Relaxed structures: GaAlO3

Shear strain was applied to GaAlO3 between [010] and [001]. The strain is the decrease of the right angle between them, in hundredths of a radian. Indices refer to the conventional cell of the ordered crystal (C2/m). Only the atoms relaxed in the strained cells.

GaAlO3 (C2/m), +1.8% shear strain between [010] and [001], relaxed in PBEsol (VASP):
{"group": "P-1", "cell": {"a": 3.0, "b": 5.719, "c": 6.231, "alpha": 102.84, "beta": 103.69, "gamma": 91.03}, "sites": [["Al", "2i", 0.0864, 0.7937, 0.1787], ["Ga", "2i", 0.3412, 0.6865, 0.6865], ["O", "2i", 0.1579, 0.101, 0.3205], ["O", "2i", 0.1717, 0.5689, 0.3433], ["O", "2i", 0.4937, 0.2545, 0.9809]]}

GaAlO3 (C2/m), +3.6% shear strain between [010] and [001], relaxed in PBEsol (VASP):
{"group": "P-1", "cell": {"a": 3.0, "b": 5.719, "c": 6.225, "alpha": 102.6, "beta": 103.46, "gamma": 92.06}, "sites": [["Al", "2i", 0.0831, 0.7933, 0.1783], ["Ga", "2i", 0.339, 0.687, 0.6863], ["O", "2i", 0.1554, 0.1006, 0.3202], ["O", "2i", 0.1718, 0.5693, 0.3435], ["O", "2i", 0.4973, 0.2548, 0.9813]]}

GaAlO3 (C2/m), +5.4% shear strain between [010] and [001], relaxed in PBEsol (VASP):
{"group": "P-1", "cell": {"a": 3.001, "b": 5.72, "c": 6.219, "alpha": 102.36, "beta": 103.24, "gamma": 93.09}, "sites": [["Al", "2i", 0.0793, 0.7926, 0.1776], ["Ga", "2i", 0.3362, 0.6879, 0.6858], ["O", "2i", 0.1529, 0.0998, 0.3196], ["O", "2i", 0.1717, 0.5701, 0.3439], ["O", "2i", 0.4986, 0.7447, 0.018]]}
